Computed properties of ZnPbP2 (I-42d)

This crystal was built from ZnGeP2 (I-42d) by replacing Ge by Pb.

Method
r2SCAN: meta-GGA DFT (our DFT code), gave the structure
HSE06: hybrid DFT (VASP), relaxed for itself
PBEsol: plane-wave DFT (our DFT code), relaxed for itself

Computing times, on virtual CPUs of a shared Intel Xeon server
Method | k-points | One run
r2SCAN (our DFT code) | 7×7×7 | 2.6 min on 1 CPU
PBEsol (our DFT code) | 7×7×7 | 89 s on 1 CPU
PBE0 (our DFT code) | 3×3×3 | 1.8 min on 1 CPU
HSE06 (VASP) | 3×3×3 | not given
One run is the wall time to compute the 8-atom cell from scratch, at fixed geometry with those k-points, plus any analysis of its bands, orbitals and charges, which differs between methods. Semilocal runs correct the energies, forces and stresses of PBE0 (our DFT code) and HSE06 (VASP) for a coarse k-mesh, and a single run's time leaves them out.

Spin-orbit coupling is left out of the properties listed below, though the crystal holds Pb. The formation energy's elemental references include orthorhombic P. The HSE06 k-mesh is coarse, which can put its gap about 0.1 eV off.

Structure
The crystal is tetragonal (I-42d). Its primitive cell in extended XYZ format, in Å:
8
Lattice="-2.8698 2.8698 5.7968 2.8698 -2.8698 5.7968 2.8698 2.8698 -5.7968" pbc="T T T"
P 1.435 1.644 4.348
P 1.644 -1.435 7.246
P 1.435 1.226 -1.449
P 1.226 4.305 1.449
Zn 0 2.87 2.898
Zn 0 0 0
Pb 2.87 0 2.898
Pb 0 0 5.797

Zn has 4 P at 2.38 Å.

Properties
Property | Method and value
Band gap (eV) | r2SCAN gives 0.10, HSE06 gives 0.57, PBEsol gives 0.00
Formation energy (eV/atom) | r2SCAN gives −0.088, HSE06 gives −0.040, PBEsol gives 0.020
Volume per atom (Å³) | r2SCAN gives 23.87, HSE06 gives 23.95, PBEsol gives 23.49
Bulk modulus (GPa) | PBEsol gives 64
Harmonic-mean electron mass (m_e) | HSE06 gives 0.044
Harmonic-mean hole mass (m_e) | HSE06 gives 0.10

The r2SCAN gap is so narrow that the bands may be crossed or inverted. PBE0 typically makes a semiconductor's gap 0.5 eV too wide. The hybrid PBE0 in our DFT code disagrees on the band gap, giving 1.16 eV.

Stability
At 0 K, r2SCAN finds no imaginary vibration at the zone centre.